Relaxed structures: PtNi4Zn5

A uniaxial stress strained PtNi4Zn5 along [100]. Positive strain is tensile. Indices refer to the conventional cell of the ordered crystal (C2/m). On the tetragonal axes of the simpler crystal in which Ni and Pt aren't told apart, [100] is of the type <112>. The atoms and the rest of the lattice relaxed, so that the only stress is the imposed one.

PtNi4Zn5 (C2/m), -3% uniaxial strain along [100], relaxed in PBEsol (VASP):
{"group": "C2/m", "cell": {"a": 7.428, "b": 3.876, "c": 8.419, "beta": 98.14}, "sites": [["Ni", "4i", 0.102, 0, 0.7948], ["Ni", "4i", 0.1997, 0.5, 0.5971], ["Pt", "2b", 0, 0.5, 0], ["Zn", "2c", 0, 0, 0.5], ["Zn", "4i", 0.1006, 0.5, 0.3079], ["Zn", "4i", 0.2014, 0, 0.1114]]}

PtNi4Zn5 (C2/m), -1.5% uniaxial strain along [100], relaxed in PBEsol (VASP):
{"group": "C2/m", "cell": {"a": 7.544, "b": 3.838, "c": 8.375, "beta": 97.12}, "sites": [["Ni", "4i", 0.1019, 0, 0.7941], ["Ni", "4i", 0.1997, 0.5, 0.5972], ["Pt", "2b", 0, 0.5, 0], ["Zn", "2c", 0, 0, 0.5], ["Zn", "4i", 0.1006, 0.5, 0.3078], ["Zn", "4i", 0.2015, 0, 0.1108]]}

PtNi4Zn5 (C2/m), +1.5% uniaxial strain along [100], relaxed in PBEsol (VASP):
{"group": "C2/m", "cell": {"a": 7.775, "b": 3.772, "c": 8.298, "beta": 95.47}, "sites": [["Ni", "4i", 0.1023, 0, 0.793], ["Ni", "4i", 0.1999, 0.5, 0.5974], ["Pt", "2b", 0, 0.5, 0], ["Zn", "2c", 0, 0, 0.5], ["Zn", "4i", 0.1004, 0.5, 0.3077], ["Zn", "4i", 0.202, 0, 0.1094]]}

PtNi4Zn5 (C2/m), +3% uniaxial strain along [100], relaxed in PBEsol (VASP):
{"group": "C2/m", "cell": {"a": 7.89, "b": 3.741, "c": 8.275, "beta": 94.99}, "sites": [["Ni", "4i", 0.1025, 0, 0.7926], ["Ni", "4i", 0.2, 0.5, 0.5975], ["Pt", "2b", 0, 0.5, 0], ["Zn", "2c", 0, 0, 0.5], ["Zn", "4i", 0.1005, 0.5, 0.3075], ["Zn", "4i", 0.2024, 0, 0.1088]]}

PtNi4Zn5 (C2/m), +3% uniaxial strain along [100], other dimensions held, relaxed in PBEsol (VASP):
{"group": "C2/m", "cell": {"a": 7.889, "b": 3.805, "c": 8.335, "beta": 96.4}, "sites": [["Ni", "4i", 0.102, 0, 0.7937], ["Ni", "4i", 0.1996, 0.5, 0.5978], ["Pt", "2b", 0, 0.5, 0], ["Zn", "2c", 0, 0, 0.5], ["Zn", "4i", 0.101, 0.5, 0.3074], ["Zn", "4i", 0.2027, 0, 0.1083]]}
